Relaxed structures from a DFT study of interstitial Ta in GeSe (Pnma)

They can include metastable forms and reference structures, such as a clean host or a free molecule. Learned potentials proposed many of the starting structures, and made any amorphous part.

A periodic cell (Ge24Se24Ta, charge +3), relaxed in r2SCAN+rVV10 with forces of up to 0.24 eV/Å left:
49
Lattice="0 -3.7969 -9.0978 0 -11.3908 0 -10.9665 0 -4.5489" pbc="T T T"
Se -9.306 -8.514 -11.507
Se -9.434 -12.274 -11.431
Se -9.295 -4.736 -11.447
Ge -6.91 -12.306 -10.936
Ge -6.812 -4.656 -10.854
Ge -6.713 -8.404 -10.786
Ge -1.37 -8.607 -9.559
Ge -1.419 -12.215 -9.479
Ge -1.327 -4.969 -9.42
Se -3.917 -12.482 -9.22
Se -7.104 -10.373 -9.178
Se -3.937 -8.578 -9.152
Se -7.189 -2.754 -9.211
Se -7.102 -6.554 -9.126
Se -3.853 -4.83 -9.1
Ge -9.55 -6.58 -8.555
Ge -9.637 -2.802 -8.571
Ge -9.604 -10.38 -8.406
Ge -4.869 -10.534 -7.744
Ge -4.227 -6.726 -7.401
Ge -4.205 -2.942 -7.428
Se -9.245 -4.687 -6.91
Se -1.699 -2.923 -6.866
Se -9.276 -12.319 -6.848
Se -9.23 -8.454 -6.828
Se -1.638 -6.641 -6.829
Se -1.825 -10.395 -6.626
Ge -6.749 -4.681 -6.253
Ge -6.815 -12.306 -6.219
Ge -6.78 -8.477 -6.232
Ge -0.795 -12.389 -5.469
Ge -0.482 -8.442 -5.459
Ge -1.295 -4.747 -5.127
Se -7.164 -10.38 -4.557
Se -7.173 -6.588 -4.584
Se -7.126 -2.804 -4.561
Se -3.889 -1.288 -4.571
Se -3.829 -8.509 -4.466
Se -3.751 -4.816 -4.44
Ta -2.637 -10.719 -4.079
Ge -9.679 -6.637 -4.116
Ge -9.629 -2.776 -4.088
Ge -9.676 -10.458 -4.026
Ge -4.799 -10.024 -2.701
Ge -4.065 -6.598 -2.686
Ge -4.085 -3.025 -2.682
Se -1.613 -6.69 -2.188
Se -1.595 -2.92 -2.148
Se -1.321 -10.501 -2.013

A periodic cell (Ge24Se24Ta, charge +3, net moment 2 μB), relaxed in r2SCAN+rVV10 with forces of up to 0.15 eV/Å left:
49
Lattice="0 -3.7969 -9.0978 0 -11.3908 0 -10.9665 0 -4.5489" pbc="T T T"
Ge -9.636 -14.236 -13.089
Se -9.286 -8.527 -11.48
Se -9.31 -12.273 -11.433
Se -9.342 -4.715 -11.426
Ge -6.809 -12.33 -10.81
Ge -6.718 -8.41 -10.793
Ge -6.905 -4.687 -10.765
Ge -1.365 -8.61 -9.577
Ge -1.424 -12.201 -9.416
Ge -1.356 -4.955 -9.397
Se -3.927 -12.482 -9.159
Se -7.076 -10.379 -9.152
Se -3.91 -8.584 -9.133
Se -7.129 -6.581 -9.092
Se -3.871 -4.795 -9.06
Se -7.217 -2.789 -9.117
Ge -9.615 -6.606 -8.496
Ge -9.676 -2.816 -8.486
Ge -9.593 -10.402 -8.398
Ge -4.763 -10.552 -7.699
Ge -4.212 -6.735 -7.386
Ge -4.194 -2.897 -7.361
Se -9.265 -12.313 -6.803
Se -1.702 -10.494 -6.757
Se -9.24 -8.48 -6.803
Se -1.641 -6.648 -6.8
Se -9.283 -4.711 -6.831
Se -1.676 -2.89 -6.731
Ge -6.753 -8.414 -6.275
Ge -6.778 -12.358 -6.244
Ge -6.762 -4.677 -6.244
Ge -0.598 -8.551 -5.478
Ge -0.724 -12.387 -5.382
Ge -1.293 -4.779 -5.056
Se -7.109 -10.379 -4.623
Se -3.827 -8.542 -4.578
Se -7.137 -6.578 -4.569
Se -7.131 -2.807 -4.537
Se -3.987 -12.462 -4.441
Se -3.751 -4.827 -4.409
Ta -2.434 -10.542 -4.135
Ge -9.635 -6.636 -4.106
Ge -9.636 -2.787 -4.063
Ge -5.016 -10.583 -2.932
Ge -4.08 -6.712 -2.728
Ge -4.093 -3.012 -2.662
Se -1.623 -6.72 -2.171
Se -1.602 -2.885 -2.142
Se -1.328 -10.467 -1.959

A periodic cell (Ge24Se24Ta, charge +1), relaxed in r2SCAN+rVV10 with forces of up to 0.15 eV/Å left:
49
Lattice="0 -3.7969 -9.0978 0 -11.3908 0 -10.9665 0 -4.5489" pbc="T T T"
Ge -9.713 -14.233 -13.096
Se -9.193 -8.497 -11.538
Se -9.409 -12.266 -11.396
Se -9.352 -4.741 -11.44
Ge -6.858 -12.405 -10.936
Ge -6.695 -8.388 -10.925
Ge -6.852 -4.708 -10.872
Ge -1.36 -8.574 -9.552
Ge -1.383 -12.163 -9.424
Se -7.083 -10.381 -9.257
Ge -1.38 -5.006 -9.337
Se -3.894 -12.46 -9.216
Se -3.92 -8.53 -9.153
Se -7.136 -6.603 -9.18
Se -7.191 -2.803 -9.188
Se -3.892 -4.796 -9.084
Ge -9.639 -6.594 -8.64
Ge -9.649 -2.813 -8.551
Ge -9.572 -10.328 -8.485
Ge -4.884 -10.462 -7.759
Ge -4.238 -6.693 -7.387
Ge -4.16 -2.89 -7.382
Se -9.295 -12.29 -6.883
Se -9.227 -8.443 -6.88
Se -9.263 -4.7 -6.896
Se -1.681 -2.939 -6.806
Se -1.756 -10.449 -6.69
Se -1.785 -6.789 -6.651
Ge -6.77 -4.683 -6.287
Ge -6.834 -12.251 -6.232
Ge -6.774 -8.516 -6.244
Ge -0.817 -12.366 -5.41
Ge -1.379 -4.843 -5.094
Ge -0.763 -8.839 -5.046
Se -3.9 -12.56 -4.624
Se -7.131 -6.615 -4.622
Se -7.122 -2.765 -4.606
Se -7.219 -10.377 -4.539
Se -3.823 -4.764 -4.402
Se -3.966 -8.585 -4.322
Ge -9.631 -6.572 -4.079
Ge -9.612 -2.803 -4.093
Ta -2.494 -10.666 -3.945
Ge -4.086 -6.581 -2.672
Ge -4.12 -2.853 -2.718
Ge -4.679 -10.167 -2.478
Se -1.616 -6.676 -2.181
Se -1.611 -2.868 -2.143
Se -1.234 -10.508 -1.843

A periodic cell (Ge24Se24Ta, charge -1), relaxed in r2SCAN+rVV10 with forces of up to 0.15 eV/Å left:
49
Lattice="0 -3.7969 -9.0978 0 -11.3908 0 -10.9665 0 -4.5489" pbc="T T T"
Ge -9.801 -14.227 -13.031
Se -9.203 -8.484 -11.535
Se -9.288 -4.742 -11.423
Se -9.529 -12.246 -11.344
Ge -6.888 -12.379 -10.992
Ge -6.669 -8.452 -10.923
Ge -6.715 -4.672 -10.915
Ge -1.192 -12.201 -9.534
Ge -1.464 -4.977 -9.42
Se -7.039 -10.406 -9.26
Se -7.091 -6.61 -9.232
Se -7.148 -2.774 -9.229
Se -3.813 -8.583 -9.146
Se -3.891 -4.774 -8.992
Se -3.625 -12.568 -8.922
Ge -9.613 -6.595 -8.767
Ge -9.498 -10.321 -8.624
Ge -9.606 -2.775 -8.627
Ge -4.31 -10.477 -7.555
Ge -4.057 -6.75 -7.303
Se -9.271 -8.428 -6.971
Se -9.301 -4.686 -6.992
Ge -4.043 -3.02 -6.972
Se -9.312 -12.266 -6.944
Se -1.771 -10.39 -6.717
Se -1.578 -6.739 -6.669
Se -1.539 -2.983 -6.731
Ge -6.833 -8.496 -6.278
Ge -6.843 -4.66 -6.304
Ge -6.86 -12.191 -6.246
Ge -0.94 -12.318 -5.334
Ge -1.423 -4.851 -4.985
Ge -0.797 -8.711 -4.915
Se -4.064 -8.563 -4.886
Se -3.922 -12.493 -4.7
Se -7.232 -6.584 -4.653
Se -3.916 -4.772 -4.646
Se -7.193 -2.744 -4.636
Se -7.313 -10.32 -4.542
Ge -9.675 -2.789 -4.073
Ge -9.708 -6.569 -4.049
Ta -2.683 -10.442 -3.942
Ge -4.199 -2.907 -2.951
Ge -4.269 -7.169 -2.831
Se -1.742 -6.813 -2.319
Se -1.706 -2.865 -2.275
Ge -4.451 -9.697 -2.152
Se -1.255 -10.511 -1.913
Ge -1.36 -4.813 -0.686

A periodic cell (Ge24Se24Ta, charge -1, net moment 2 μB), relaxed in r2SCAN+rVV10 with forces of up to 0.12 eV/Å left:
49
Lattice="0 -3.7969 -9.0978 0 -11.3908 0 -10.9665 0 -4.5489" pbc="T T T"
Ge -9.754 -10.384 -13.127
Ge -9.701 -6.613 -13.11
Ge -9.809 -14.254 -13.047
Se -9.536 -12.27 -11.359
Se -9.284 -8.517 -11.442
Se -9.275 -4.739 -11.416
Ge -6.856 -12.386 -11.011
Ge -6.718 -8.485 -10.883
Ge -6.698 -4.663 -10.906
Ge -1.44 -4.898 -9.487
Se -6.997 -10.44 -9.22
Se -7.085 -6.599 -9.206
Se -7.135 -2.772 -9.237
Se -3.831 -8.568 -9.143
Se -3.579 -12.56 -8.953
Se -3.872 -4.753 -8.988
Ge -9.569 -6.589 -8.716
Ge -9.474 -10.435 -8.589
Ge -9.591 -2.778 -8.632
Ge -4.337 -10.474 -7.582
Ge -4.083 -6.747 -7.294
Se -9.287 -8.468 -6.989
Se -9.3 -4.698 -6.988
Ge -4.015 -3.001 -7.004
Se -9.23 -12.326 -6.907
Se -1.799 -10.41 -6.732
Se -1.587 -6.699 -6.684
Se -1.527 -2.94 -6.696
Ge -6.84 -8.503 -6.253
Ge -6.84 -4.685 -6.266
Ge -6.784 -12.254 -6.166
Ge -0.83 -12.269 -5.265
Ge -0.912 -8.627 -5.107
Se -4.14 -8.531 -4.958
Ge -1.425 -4.798 -4.964
Se -3.993 -12.468 -4.665
Se -3.92 -4.755 -4.668
Se -7.275 -6.587 -4.627
Se -7.207 -2.809 -4.562
Se -7.319 -10.335 -4.528
Ta -2.722 -10.436 -3.994
Ge -4.209 -2.904 -2.952
Ge -4.264 -7.134 -2.874
Se -1.743 -6.789 -2.333
Se -1.709 -2.856 -2.281
Ge -4.414 -9.648 -2.171
Se -1.188 -10.504 -2.015
Ge -1.373 -4.813 -0.689
Ge -1.16 -8.426 -0.498

A periodic cell (Ge24Se24Ta, charge +5), relaxed in r2SCAN+rVV10 with forces of up to 0.18 eV/Å left:
49
Lattice="0 -3.7969 -9.0978 0 -11.3908 0 -10.9665 0 -4.5489" pbc="T T T"
Se -9.421 -12.382 -11.544
Se -9.369 -8.486 -11.541
Se -9.324 -4.751 -11.464
Ge -6.878 -4.684 -10.834
Ge -6.943 -12.212 -10.743
Ge -6.849 -8.477 -10.742
Ge -1.461 -12.26 -9.489
Ge -1.537 -8.563 -9.525
Ge -1.391 -4.911 -9.47
Se -7.283 -2.778 -9.154
Se -3.932 -12.464 -9.087
Se -7.506 -10.355 -9.108
Se -4.028 -8.574 -9.086
Se -7.26 -6.575 -9.128
Se -3.894 -4.81 -8.893
Ge -9.65 -6.644 -8.507
Ge -9.622 -2.787 -8.455
Ge -9.855 -10.402 -8.263
Ge -4.241 -10.528 -7.457
Ge -4.219 -6.77 -7.261
Ge -4.157 -2.847 -7.258
Se -1.627 -10.484 -7.013
Se -9.421 -4.717 -6.92
Se -9.346 -12.335 -6.78
Se -9.425 -8.463 -6.778
Se -1.574 -6.553 -6.805
Se -1.551 -2.96 -6.733
Ge -6.767 -12.317 -6.315
Ge -6.867 -8.399 -6.295
Ge -6.816 -4.706 -6.244
Ge -0.369 -8.15 -5.451
Ge -0.373 -12.77 -5.339
Ge -1.328 -4.782 -4.994
Se -7.151 -10.376 -4.66
Se -7.325 -6.574 -4.566
Se -7.148 -2.811 -4.593
Se -3.627 -12.199 -4.528
Ta -1.604 -10.448 -4.519
Se -3.601 -8.718 -4.545
Se -3.777 -4.782 -4.465
Ge -9.643 -2.749 -4.152
Ge -9.675 -10.57 -4.093
Ge -9.853 -6.635 -4.102
Ge -4.791 -10.474 -3.168
Ge -4.074 -6.75 -2.848
Ge -4.069 -2.791 -2.845
Se -1.648 -2.864 -2.154
Se -1.68 -6.66 -2.13
Se -1.692 -10.508 -2.042

A periodic cell (Ge24Se24Ta, charge -2, net moment 1 μB), relaxed in r2SCAN+rVV10 with forces of up to 0.13 eV/Å left:
49
Lattice="0 -3.7969 -9.0978 0 -11.3908 0 -10.9665 0 -4.5489" pbc="T T T"
Ge -9.805 -14.234 -13.059
Se -9.239 -8.477 -11.589
Se -9.297 -4.755 -11.463
Se -9.555 -12.237 -11.379
Ge -6.908 -12.378 -11.02
Ge -6.726 -8.476 -10.952
Ge -6.736 -4.681 -10.92
Ge -1.2 -12.209 -9.552
Ge -1.499 -4.941 -9.379
Se -7.086 -10.406 -9.278
Se -7.175 -2.774 -9.255
Se -7.127 -6.625 -9.249
Se -3.833 -8.572 -9.135
Se -3.929 -4.746 -8.995
Se -3.619 -12.541 -8.927
Ge -9.642 -6.624 -8.737
Ge -9.549 -10.37 -8.615
Ge -9.623 -2.779 -8.608
Ge -4.28 -10.44 -7.522
Ge -4.048 -6.726 -7.286
Se -9.281 -8.463 -6.966
Se -9.273 -4.695 -6.971
Ge -4.017 -2.982 -6.95
Se -9.251 -12.301 -6.905
Se -1.773 -10.398 -6.679
Se -1.58 -6.747 -6.705
Se -1.527 -2.934 -6.701
Ge -6.795 -8.523 -6.279
Ge -6.799 -4.688 -6.297
Ge -6.782 -12.216 -6.214
Ge -0.849 -12.256 -5.208
Ge -1.415 -4.854 -5.035
Ge -0.801 -8.782 -4.885
Se -4.136 -8.556 -4.93
Se -3.978 -12.485 -4.666
Se -7.208 -6.6 -4.655
Se -3.907 -4.755 -4.658
Se -7.132 -2.777 -4.609
Se -7.306 -10.33 -4.537
Ge -9.63 -2.784 -4.161
Ge -9.7 -6.569 -4.11
Ta -2.707 -10.435 -3.942
Ge -4.261 -7.144 -2.862
Ge -4.186 -2.901 -2.929
Se -1.739 -6.797 -2.324
Se -1.692 -2.861 -2.247
Ge -4.443 -9.642 -2.145
Se -1.218 -10.514 -1.933
Ge -1.374 -4.82 -0.663

A periodic cell (Ge24Se24Ta, net moment 1 μB), relaxed in r2SCAN+rVV10 with forces of up to 0.16 eV/Å left:
49
Lattice="0 -3.7969 -9.0978 0 -11.3908 0 -10.9665 0 -4.5489" pbc="T T T"
Ge -9.734 -14.232 -13.094
Se -9.201 -8.494 -11.523
Se -9.436 -12.275 -11.387
Se -9.335 -4.736 -11.443
Ge -6.846 -12.382 -10.934
Ge -6.697 -8.406 -10.918
Ge -6.823 -4.699 -10.879
Ge -1.353 -8.59 -9.586
Ge -1.395 -12.196 -9.406
Ge -1.383 -4.966 -9.387
Se -7.09 -10.365 -9.225
Se -7.139 -6.608 -9.186
Se -7.174 -2.793 -9.196
Se -3.881 -12.451 -9.117
Se -3.899 -8.525 -9.131
Se -3.879 -4.789 -9.08
Ge -9.655 -6.597 -8.66
Ge -9.641 -2.8 -8.557
Ge -9.589 -10.321 -8.455
Ge -4.847 -10.453 -7.734
Ge -4.176 -6.681 -7.372
Ge -4.118 -2.902 -7.319
Se -9.282 -12.3 -6.865
Se -9.239 -8.426 -6.878
Se -9.268 -4.694 -6.912
Se -1.637 -2.964 -6.826
Se -1.724 -6.798 -6.652
Se -1.764 -10.418 -6.646
Ge -6.778 -4.683 -6.282
Ge -6.806 -12.251 -6.213
Ge -6.765 -8.51 -6.245
Ge -0.84 -12.37 -5.393
Ge -1.367 -4.862 -5.103
Ge -0.78 -8.88 -4.923
Se -3.861 -12.64 -4.699
Se -7.154 -6.616 -4.622
Se -7.131 -2.773 -4.599
Se -7.226 -10.367 -4.54
Se -4.013 -8.528 -4.414
Se -3.812 -4.78 -4.416
Ge -9.661 -6.577 -4.057
Ge -9.63 -2.808 -4.09
Ta -2.592 -10.65 -3.952
Ge -4.116 -2.846 -2.762
Ge -4.11 -6.625 -2.731
Ge -4.711 -10.078 -2.55
Se -1.635 -6.712 -2.191
Se -1.601 -2.886 -2.167
Se -1.247 -10.498 -1.863

A periodic cell (Ge24Se24Ta, charge +2, net moment 1 μB), relaxed in r2SCAN+rVV10 with forces of up to 0.19 eV/Å left:
49
Lattice="0 -3.7969 -9.0978 0 -11.3908 0 -10.9665 0 -4.5489" pbc="T T T"
Ge -9.706 -14.259 -13.108
Se -9.298 -8.539 -11.458
Se -9.422 -12.285 -11.414
Se -9.341 -4.744 -11.421
Ge -6.858 -12.396 -10.942
Ge -6.757 -8.413 -10.881
Ge -6.839 -4.698 -10.879
Ge -1.374 -12.178 -9.458
Ge -1.378 -8.58 -9.531
Ge -1.356 -4.987 -9.375
Se -3.884 -12.471 -9.225
Se -7.073 -10.4 -9.229
Se -3.942 -8.542 -9.156
Se -7.124 -6.59 -9.163
Se -7.175 -2.802 -9.198
Se -3.875 -4.796 -9.079
Ge -9.588 -6.602 -8.578
Ge -9.622 -2.812 -8.557
Ge -9.551 -10.382 -8.442
Ge -4.881 -10.483 -7.754
Ge -4.319 -6.698 -7.421
Ge -4.17 -2.896 -7.392
Se -9.251 -12.32 -6.861
Se -9.252 -4.706 -6.905
Se -9.209 -8.467 -6.846
Se -1.682 -2.937 -6.825
Se -1.843 -10.46 -6.728
Se -1.796 -6.721 -6.693
Ge -6.764 -4.693 -6.25
Ge -6.801 -12.296 -6.179
Ge -6.77 -8.509 -6.213
Ge -0.786 -12.363 -5.458
Ge -0.794 -8.668 -5.302
Ge -1.368 -4.79 -5.076
Se -3.831 -12.557 -4.575
Se -7.16 -6.608 -4.583
Se -7.15 -2.816 -4.551
Se -7.204 -10.385 -4.527
Se -3.942 -8.538 -4.363
Se -3.813 -4.759 -4.4
Ge -9.668 -6.61 -4.074
Ta -2.501 -10.622 -4.006
Ge -9.655 -2.816 -4.035
Ge -4.078 -6.558 -2.652
Ge -4.1 -2.878 -2.693
Ge -4.655 -10.115 -2.494
Se -1.608 -6.665 -2.181
Se -1.604 -2.891 -2.135
Se -1.222 -10.501 -1.917

A periodic cell (Ge24Se24Ta, charge +2, net moment 3 μB), relaxed in r2SCAN+rVV10:
49
Lattice="0 -3.7969 -9.0978 0 -11.3908 0 -10.9665 0 -4.5489" pbc="T T T"
Se -9.3 -12.305 -11.477
Se -9.256 -8.562 -11.446
Se -9.292 -4.744 -11.448
Ge -6.835 -12.325 -10.767
Ge -6.701 -8.479 -10.769
Ge -6.837 -4.709 -10.779
Ge -1.379 -8.573 -9.529
Ge -1.428 -12.203 -9.422
Ge -1.342 -4.918 -9.379
Se -3.912 -12.505 -9.176
Se -7.135 -10.399 -9.125
Se -3.933 -8.544 -9.138
Se -7.146 -6.609 -9.09
Se -7.211 -2.8 -9.109
Se -3.852 -4.761 -9.046
Ge -9.627 -6.628 -8.528
Ge -9.671 -2.819 -8.477
Ge -10.126 -10.433 -8.109
Ge -4.879 -10.527 -7.777
Ge -4.206 -6.692 -7.384
Ge -4.143 -2.872 -7.314
Se -9.264 -4.73 -6.867
Se -1.708 -10.478 -6.802
Se -9.306 -8.423 -6.751
Se -1.649 -6.661 -6.797
Se -1.622 -2.91 -6.775
Se -9.25 -12.397 -6.734
Ge -6.813 -8.453 -6.342
Ge -6.725 -12.385 -6.219
Ge -6.747 -4.694 -6.242
Ge -0.705 -12.369 -5.41
Ge -0.639 -8.591 -5.436
Ge -1.258 -4.779 -5.086
Se -3.922 -12.518 -4.585
Se -7.118 -10.385 -4.648
Se -7.127 -6.61 -4.595
Se -3.991 -8.433 -4.485
Se -7.094 -2.834 -4.515
Se -3.715 -4.759 -4.406
Ta -2.558 -10.463 -4.251
Ge -9.62 -6.627 -4.115
Ge -9.607 -2.838 -4.06
Ge -9.633 -10.485 -4.016
Ge -5.06 -10.302 -2.943
Ge -4.076 -6.569 -2.692
Ge -4.07 -2.888 -2.713
Se -1.34 -10.487 -2.058
Se -1.628 -6.671 -2.142
Se -1.583 -2.859 -2.113

A periodic cell (Ge24Se24Ta, charge +4, net moment 1 μB), relaxed in r2SCAN+rVV10 with forces of up to 0.12 eV/Å left:
49
Lattice="0 -3.7969 -9.0978 0 -11.3908 0 -10.9665 0 -4.5489" pbc="T T T"
Se -9.396 -12.398 -11.578
Se -9.375 -8.518 -11.566
Se -9.305 -4.769 -11.497
Ge -6.861 -4.7 -10.833
Ge -6.917 -12.246 -10.72
Ge -6.881 -8.511 -10.743
Ge -1.538 -12.249 -9.458
Ge -1.55 -8.512 -9.527
Ge -1.409 -4.83 -9.503
Se -7.537 -10.389 -9.099
Se -4.042 -8.493 -9.132
Se -7.294 -6.606 -9.141
Se -7.293 -2.804 -9.144
Se -4.008 -12.363 -8.984
Se -3.897 -4.771 -8.874
Ge -9.689 -6.662 -8.511
Ge -9.649 -2.825 -8.458
Ge -9.875 -10.441 -8.253
Ge -4.268 -10.361 -7.404
Ge -4.198 -6.725 -7.261
Ge -4.141 -2.811 -7.216
Se -1.709 -10.426 -7.03
Se -9.404 -4.743 -6.897
Se -9.36 -12.373 -6.768
Se -9.449 -8.492 -6.786
Se -1.561 -6.562 -6.837
Se -1.523 -2.954 -6.75
Ge -6.784 -12.318 -6.28
Ge -6.889 -8.467 -6.29
Ge -6.809 -4.732 -6.237
Ge -0.386 -8.214 -5.501
Ge -0.328 -12.742 -5.384
Ge -1.304 -4.792 -5.027
Se -3.552 -12.219 -4.574
Se -7.164 -10.396 -4.628
Se -7.324 -6.608 -4.57
Se -7.13 -2.841 -4.574
Ta -1.508 -10.497 -4.523
Se -3.534 -8.694 -4.53
Se -3.754 -4.792 -4.482
Ge -9.633 -2.769 -4.179
Ge -9.672 -10.584 -4.136
Ge -9.851 -6.654 -4.137
Ge -4.513 -10.482 -3.058
Ge -4.058 -6.761 -2.851
Ge -4.042 -2.789 -2.88
Se -1.638 -2.829 -2.178
Se -1.68 -6.638 -2.097
Se -1.951 -10.453 -2.002

A periodic cell (Ge24Se24Ta, charge -1), relaxed in r2SCAN+rVV10 with forces of up to 0.18 eV/Å left:
49
Lattice="0 -3.7969 -9.0978 0 -11.3908 0 -10.9665 0 -4.5489" pbc="T T T"
Ge -9.642 -10.41 -13.071
Se -9.581 -4.634 -11.558
Se -9.356 -8.447 -11.509
Se -9.439 -12.282 -11.399
Ge -7.079 -4.711 -11.278
Ge -7 -12.319 -10.897
Ge -5.751 -8.606 -10.46
Ge -1.505 -4.701 -9.56
Ge -1.514 -12.436 -9.532
Ge -1.47 -8.568 -9.543
Se -7.553 -6.453 -9.357
Se -7.22 -2.834 -9.35
Se -6.948 -10.512 -9.187
Se -3.954 -12.447 -8.963
Se -3.974 -4.83 -9.008
Se -3.905 -8.527 -8.716
Ge -9.454 -10.392 -8.573
Ge -9.668 -2.825 -8.552
Ge -9.83 -6.676 -8.461
Ge -6.87 -5.249 -7.281
Ge -4.328 -2.967 -7.308
Ge -4.111 -10.612 -7.117
Ge -4.021 -6.561 -6.974
Se -9.276 -12.257 -6.899
Se -1.554 -10.583 -6.948
Se -9.358 -4.739 -6.859
Se -9.132 -8.525 -6.838
Se -1.493 -6.614 -6.807
Se -1.792 -2.919 -6.685
Ge -6.736 -7.653 -6.332
Ge -6.78 -12.383 -6.145
Ge -0.446 -8.555 -5.485
Ge -1.366 -12.337 -5.12
Ge -1.274 -4.787 -5.025
Se -3.287 -8.79 -4.725
Se -3.875 -12.403 -4.56
Se -7.182 -2.802 -4.528
Se -7.2 -10.484 -4.381
Se -3.78 -4.844 -4.445
Se -7.09 -6.371 -4.216
Ge -9.66 -2.788 -4.171
Ge -9.741 -10.315 -4.135
Ta -5.522 -8.505 -4.09
Ge -4.13 -2.871 -2.882
Ge -4.405 -10.763 -2.623
Ge -4.373 -6.552 -2.638
Se -1.881 -10.483 -2.2
Se -1.713 -2.885 -2.127
Se -1.945 -6.676 -2.039

A periodic cell (Ge24Se24Ta, charge -3), relaxed in r2SCAN+rVV10 with forces of up to 0.16 eV/Å left:
49
Lattice="0 -3.7969 -9.0978 0 -11.3908 0 -10.9665 0 -4.5489" pbc="T T T"
Ge -10.596 -10.308 -12.882
Ge -10.608 -14.217 -12.802
Ta -8.648 -12.254 -12.682
Se -9.447 -8.453 -11.44
Se -9.56 -4.719 -11.39
Ge -7.028 -4.622 -11.21
Ge -6.512 -12.328 -11.035
Ge -6.904 -8.481 -10.923
Se -9.686 -12.209 -10.458
Se -7.409 -6.542 -9.326
Se -6.895 -2.844 -9.267
Se -6.852 -10.362 -9.241
Se -3.508 -8.663 -9.193
Se -3.378 -4.764 -9.172
Se -3.667 -12.428 -9.081
Ge -9.269 -10.399 -8.651
Ge -9.326 -2.897 -8.639
Ge -9.968 -6.726 -8.114
Ge -3.895 -6.686 -7.611
Ge -4.016 -10.451 -7.482
Ge -4.061 -3.029 -7.467
Ge -6.635 -5.52 -7.116
Se -9.218 -12.268 -6.924
Se -9.175 -4.801 -6.75
Se -1.577 -10.526 -6.66
Se -1.578 -6.691 -6.749
Se -1.58 -2.857 -6.563
Se -9.121 -8.45 -6.328
Ge -6.646 -7.974 -6.278
Ge -6.798 -12.224 -6.036
Ge -1.288 -8.513 -5.036
Se -3.941 -4.862 -4.757
Ge -1.421 -12.441 -4.697
Ge -1.396 -4.783 -4.749
Se -4.016 -12.377 -4.643
Se -3.821 -8.662 -4.578
Se -7.14 -2.728 -4.507
Se -7.061 -10.368 -4.173
Se -7.034 -6.555 -4.154
Ge -9.587 -2.792 -4.06
Ge -4.375 -6.785 -2.982
Ge -4.161 -2.963 -3.018
Ge -4.243 -10.481 -2.837
Se -1.622 -2.906 -2.745
Se -1.564 -10.383 -2.392
Se -1.549 -6.637 -2.322
Ge -0.802 -0.796 -0.762
Ge -1.264 -8.559 -0.706
Ge -0.989 -4.733 -0.688

A periodic cell (Ge24Se24Ta, charge +5), relaxed in HSE06:
49
Lattice="0 -3.7969 -9.0978 0 -11.3908 0 -10.9665 0 -4.5489" pbc="T T T"
Ge -9.869 -10.428 -13.183
Se -9.432 -12.377 -11.528
Se -9.389 -8.481 -11.529
Se -9.333 -4.748 -11.457
Ge -6.898 -4.683 -10.824
Ge -6.951 -12.203 -10.739
Ge -6.876 -8.484 -10.731
Ge -1.448 -12.264 -9.501
Ge -1.525 -8.563 -9.546
Ge -1.377 -4.913 -9.484
Se -3.91 -12.46 -9.082
Se -7.535 -10.36 -9.1
Se -4.007 -8.58 -9.086
Se -7.283 -6.578 -9.121
Se -7.3 -2.77 -9.149
Se -3.863 -4.82 -8.895
Ge -9.655 -6.651 -8.497
Ge -9.63 -2.772 -8.456
Ge -9.863 -10.401 -8.255
Ge -4.212 -10.529 -7.45
Ge -4.193 -6.772 -7.261
Ge -4.133 -2.857 -7.262
Se -1.592 -10.494 -7.007
Se -9.433 -4.709 -6.941
Se -9.355 -12.327 -6.778
Se -9.438 -8.463 -6.773
Se -1.553 -6.547 -6.813
Se -1.531 -2.972 -6.747
Ge -6.786 -12.313 -6.301
Ge -6.888 -8.406 -6.282
Ge -6.834 -4.708 -6.23
Ge -0.375 -8.132 -5.448
Ge -0.382 -12.783 -5.348
Ge -1.318 -4.777 -4.992
Se -7.154 -10.379 -4.641
Se -3.585 -8.725 -4.574
Se -7.359 -6.577 -4.566
Se -7.174 -2.808 -4.588
Se -3.601 -12.194 -4.546
Ta -1.589 -10.441 -4.509
Se -3.761 -4.785 -4.478
Ge -9.683 -10.56 -4.079
Ge -9.665 -2.748 -4.138
Ge -4.761 -10.464 -3.183
Ge -4.064 -6.763 -2.866
Ge -4.061 -2.795 -2.86
Se -1.649 -2.864 -2.164
Se -1.675 -6.664 -2.142
Se -1.689 -10.507 -2.05

A periodic cell (Ge24Se24Ta, charge +4, net moment 1 μB), relaxed in HSE06:
49
Lattice="0 -3.7969 -9.0978 0 -11.3908 0 -10.9665 0 -4.5489" pbc="T T T"
Se -9.406 -12.403 -11.569
Se -9.398 -8.499 -11.564
Se -9.315 -4.764 -11.49
Ge -6.877 -4.698 -10.833
Ge -6.925 -12.235 -10.721
Ge -6.904 -8.51 -10.731
Ge -1.527 -12.261 -9.465
Ge -1.546 -8.518 -9.538
Ge -1.399 -4.836 -9.52
Se -7.562 -10.391 -9.091
Se -4.033 -8.504 -9.124
Se -7.315 -6.601 -9.137
Se -7.306 -2.796 -9.144
Se -3.99 -12.369 -8.978
Se -3.868 -4.785 -8.865
Ge -9.692 -6.67 -8.513
Ge -9.646 -2.794 -8.459
Ge -9.871 -10.44 -8.236
Ge -4.241 -10.375 -7.391
Ge -4.175 -6.737 -7.252
Ge -4.122 -2.824 -7.212
Se -1.685 -10.439 -7.035
Se -9.422 -4.73 -6.936
Se -9.351 -12.364 -6.76
Se -9.458 -8.487 -6.781
Se -1.537 -6.554 -6.847
Se -1.508 -2.97 -6.766
Ge -6.788 -12.304 -6.262
Ge -6.91 -8.465 -6.27
Ge -6.832 -4.727 -6.232
Ge -0.397 -8.203 -5.513
Ge -0.342 -12.759 -5.403
Ge -1.296 -4.788 -5.026
Se -3.521 -12.22 -4.586
Se -7.186 -10.393 -4.611
Se -7.367 -6.598 -4.574
Se -7.157 -2.832 -4.576
Ta -1.486 -10.486 -4.521
Se -3.512 -8.704 -4.542
Se -3.738 -4.798 -4.495
Ge -9.657 -2.757 -4.171
Ge -9.689 -10.579 -4.128
Ge -9.875 -6.652 -4.113
Ge -4.463 -10.485 -3.053
Ge -4.045 -6.77 -2.863
Ge -4.032 -2.792 -2.897
Se -1.639 -2.838 -2.183
Se -1.672 -6.644 -2.104
Se -1.956 -10.455 -2.004
